Relaxed structures: MgIn2Ga9

In MgIn2Ga9, one In atom in 8 was replaced by Ge or Pb. All runs used one cell of 48 atoms, in which the atoms and the lattice relaxed.

MgIn2Ga9 (P4/mmm), relaxed in r2SCAN:
{"group": "P4/mmm", "cell": {"a": 4.114, "c": 13.705}, "sites": [["Ga", "1c", 0.5, 0.5, 0], ["Ga", "2e", 0, 0.5, 0.5], ["Ga", "2h", 0.5, 0.5, 0.3229], ["Ga", "4i", 0, 0.5, 0.1541], ["In", "2g", 0, 0, 0.328], ["Mg", "1a", 0, 0, 0]]}

Ge substituting for In in MgIn2Ga9 (P4/mmm), 1 in 8, relaxed in PBEsol:
{"group": "I4mm", "cell": {"a": 8.148, "c": 27.504}, "sites": [["Ga", "8c", 0.2408, 0.2408, 0.8296], ["Ga", "8c", 0.2494, 0.2494, 0.9972], ["Ga", "8c", 0.2497, 0.2497, 0.1558], ["Ga", "8d", 0, 0.2466, 0.752], ["Ga", "8d", 0, 0.2477, 0.9216], ["Ga", "8d", 0, 0.2487, 0.4231], ["Ga", "8d", 0, 0.2492, 0.2519], ["Ga", "8d", 0, 0.2502, 0.0778], ["Ga", "8d", 0, 0.2512, 0.5787], ["Ge", "2a", 0, 0, 0.8456], ["In", "2a", 0, 0, 0.1683], ["In", "2a", 0, 0, 0.3407], ["In", "2a", 0, 0, 0.668], ["In", "4b", 0, 0.5, 0.1696], ["In", "4b", 0, 0.5, 0.3412], ["Mg", "2a", 0, 0, 0.0008], ["Mg", "2a", 0, 0, 0.5022], ["Mg", "4b", 0, 0.5, 0.0006]]}

Ge substituting for In in MgIn2Ga9 (P4/mmm), 1 in 8, relaxed in r2SCAN (doubtful: it relaxed to a cell whose proportions differ from the given one's by over 8%):
{"group": "I4mm", "cell": {"a": 7.988, "c": 29.569}, "sites": [["Ga", "8c", 0.2098, 0.2098, 0.8158], ["Ga", "8c", 0.2357, 0.2357, 0.1421], ["Ga", "8c", 0.2499, 0.2499, 0.995], ["Ga", "8d", 0, 0.2458, 0.7431], ["Ga", "8d", 0, 0.2475, 0.4275], ["Ga", "8d", 0, 0.2486, 0.0736], ["Ga", "8d", 0, 0.2519, 0.578], ["Ga", "8d", 0, 0.2532, 0.9274], ["Ga", "8d", 0, 0.2535, 0.2649], ["Ge", "2a", 0, 0, 0.8641], ["In", "2a", 0, 0, 0.1878], ["In", "2a", 0, 0, 0.3492], ["In", "2a", 0, 0, 0.6651], ["In", "4b", 0, 0.5, 0.1751], ["In", "4b", 0, 0.5, 0.3507], ["Mg", "2a", 0, 0, 0.0012], ["Mg", "2a", 0, 0, 0.5049], ["Mg", "4b", 0, 0.5, 0.0032]]}

Pb substituting for In in MgIn2Ga9 (P4/mmm), 1 in 8, relaxed in PBEsol:
{"group": "I4mm", "cell": {"a": 8.162, "c": 27.875}, "sites": [["Ga", "8c", 0.2436, 0.2436, 0.3497], ["Ga", "8c", 0.249, 0.249, 0.1716], ["Ga", "8c", 0.2497, 0.2497, 0.0029], ["Ga", "8d", 0, 0.2484, 0.0761], ["Ga", "8d", 0, 0.2492, 0.4239], ["Ga", "8d", 0, 0.2497, 0.2476], ["Ga", "8d", 0, 0.2499, 0.5765], ["Ga", "8d", 0, 0.2524, 0.9224], ["Ga", "8d", 0, 0.2534, 0.7451], ["In", "2a", 0, 0, 0.1576], ["In", "2a", 0, 0, 0.3285], ["In", "2a", 0, 0, 0.6566], ["In", "4b", 0, 0.5, 0.156], ["In", "4b", 0, 0.5, 0.3293], ["Mg", "2a", 0, 0, 0.4996], ["Mg", "2a", 0, 0, 0.9977], ["Mg", "4b", 0, 0.5, 0.4993], ["Pb", "2a", 0, 0, 0.8281]]}

Pb substituting for In in MgIn2Ga9 (P4/mmm), 1 in 8, relaxed in r2SCAN (doubtful: it relaxed to a cell whose proportions differ from the given one's by over 8%):
{"group": "I4mm", "cell": {"a": 7.98, "c": 30.131}, "sites": [["Ga", "8c", 0.24, 0.24, 0.3618], ["Ga", "8c", 0.2445, 0.2445, 0.1838], ["Ga", "8c", 0.2499, 0.2499, 0.5025], ["Ga", "8d", 0, 0.2487, 0.4278], ["Ga", "8d", 0, 0.2489, 0.0692], ["Ga", "8d", 0, 0.2507, 0.5712], ["Ga", "8d", 0, 0.2508, 0.2481], ["Ga", "8d", 0, 0.252, 0.9238], ["Ga", "8d", 0, 0.2529, 0.7442], ["In", "2a", 0, 0, 0.1466], ["In", "2a", 0, 0, 0.3227], ["In", "2a", 0, 0, 0.6488], ["In", "4b", 0, 0.5, 0.1472], ["In", "4b", 0, 0.5, 0.3242], ["Mg", "2a", 0, 0, 0.4988], ["Mg", "2a", 0, 0, 0.9947], ["Mg", "4b", 0, 0.5, 0.4968], ["Pb", "2a", 0, 0, 0.8225]]}
